Relaxed structures: InGa3Se4

A uniaxial stress strained InGa3Se4 along [100]. Positive strain is tensile. Indices refer to the conventional cell of the ordered crystal (Cm). The atoms and the rest of the lattice relaxed, so that the only stress is the imposed one.

InGa3Se4 (Cm), +0.75% uniaxial strain along [100], relaxed in PBE+D3(BJ) (GPAW):
{"group": "Cm", "cell": {"a": 16.387, "b": 3.834, "c": 6.652, "beta": 98.14}, "sites": [["Ga", "2a", 0.0788, 0.5, 0.5318], ["Ga", "2a", 0.4152, 0.5, 0.969], ["Ga", "2a", 0.4256, 0, 0.4773], ["In", "2a", 0.0748, 0, 0.0211], ["Se", "2a", 0.1512, 0, 0.3971], ["Se", "2a", 0.1588, 0.5, 0.8756], ["Se", "2a", 0.3463, 0, 0.7744], ["Se", "2a", 0.3514, 0.5, 0.2878]]}

InGa3Se4 (Cm), +1.5% uniaxial strain along [100], relaxed in PBE+D3(BJ) (GPAW):
{"group": "Cm", "cell": {"a": 16.509, "b": 3.831, "c": 6.648, "beta": 98.33}, "sites": [["Ga", "2a", 0.0783, 0.5, 0.5326], ["Ga", "2a", 0.4157, 0.5, 0.9683], ["Ga", "2a", 0.4261, 0, 0.4771], ["In", "2a", 0.0743, 0, 0.0212], ["Se", "2a", 0.1502, 0, 0.398], ["Se", "2a", 0.1581, 0.5, 0.8769], ["Se", "2a", 0.3469, 0, 0.7732], ["Se", "2a", 0.3524, 0.5, 0.2868]]}

InGa3Se4 (Cm), +2.25% uniaxial strain along [100], relaxed in PBE+D3(BJ) (GPAW):
{"group": "Cm", "cell": {"a": 16.631, "b": 3.829, "c": 6.646, "beta": 98.49}, "sites": [["Ga", "2a", 0.0778, 0.5, 0.5331], ["Ga", "2a", 0.4162, 0.5, 0.9677], ["Ga", "2a", 0.4265, 0, 0.4769], ["In", "2a", 0.0739, 0, 0.0215], ["Se", "2a", 0.1493, 0, 0.3989], ["Se", "2a", 0.1573, 0.5, 0.8778], ["Se", "2a", 0.3477, 0, 0.7722], ["Se", "2a", 0.3533, 0.5, 0.2858]]}

InGa3Se4 (Cm), +2.25% uniaxial strain along [100], other dimensions held, relaxed in PBE+D3(BJ) (GPAW):
{"group": "Cm", "cell": {"a": 16.631, "b": 3.838, "c": 6.658, "beta": 98.18}, "sites": [["Ga", "2a", 0.0778, 0.5, 0.5322], ["Ga", "2a", 0.4163, 0.5, 0.9686], ["Ga", "2a", 0.4264, 0, 0.4774], ["In", "2a", 0.0739, 0, 0.021], ["Se", "2a", 0.1491, 0, 0.3974], ["Se", "2a", 0.1569, 0.5, 0.8758], ["Se", "2a", 0.348, 0, 0.7742], ["Se", "2a", 0.3535, 0.5, 0.2874]]}
